Computed properties of YVCoAg (Amm2)

YVCoAg was modelled from YVCoAu (Amm2; itself made from ZrNi by substitution) by replacing Au by Ag.

We optimised the atoms and lattice with plane-wave PBE in GPAW, keeping the symmetry. We then ran r2SCAN (Quantum ESPRESSO) on the result. For comparison we relaxed it with the machine-learned potential SevenNet-0.

Computing times, on virtual CPUs of a shared server
Method | k-points | One run
PBE (GPAW) | 9×13×13 | 3 min on 8 CPUs
r2SCAN (Quantum ESPRESSO) | 9×13×13 | not given
SevenNet-0 | n/a | under 1 s on 1 CPU
One run is the wall time to compute the 4-atom cell from scratch, at fixed geometry with those k-points, plus any analysis of its bands, orbitals and charges, which differs between methods.

A machine-learned potential finds that this structure, once disturbed, distorts and gains at least 53 meV per atom. The density of states is a broadened average over interpolated bands, and can be 20% or more from the value at the Fermi level itself. The properties listed below are for a state with no moment on Co. The Fermi velocity is from interpolated bands, which at times puts it 10 to 20% too low.

data_YVCoAg
_symmetry_space_group_name_H-M 'Amm2'
_symmetry_Int_Tables_number 38
_cell_length_a 4.491
_cell_length_b 3.249
_cell_length_c 10.656
_cell_angle_alpha 90
_cell_angle_beta 90
_cell_angle_gamma 90
loop_
_atom_site_label
_atom_site_fract_x
_atom_site_fract_y
_atom_site_fract_z
V1 0 0 0.5993
Co1 0 0 0.9566
Y1 0.5 0 0.3551
Ag1 0.5 0 0.089

Formation energy (eV/atom): PBE gives 0.196, SevenNet-0 gives 0.218
Volume per atom (Å³): PBE gives 19.43, SevenNet-0 gives 18.92
Density of states at E_F (states/eV per atom): PBE gives 0.68, r2SCAN gives 0.59
Mean Fermi velocity (10⁵ m/s): PBE gives 2.0, r2SCAN gives 2.2

It has no band gap in PBE, and the states at the Fermi level are mainly V d and Co d.

At 0 K, SevenNet-0 finds it unstable against strain. In PBE it is unstable against its elements.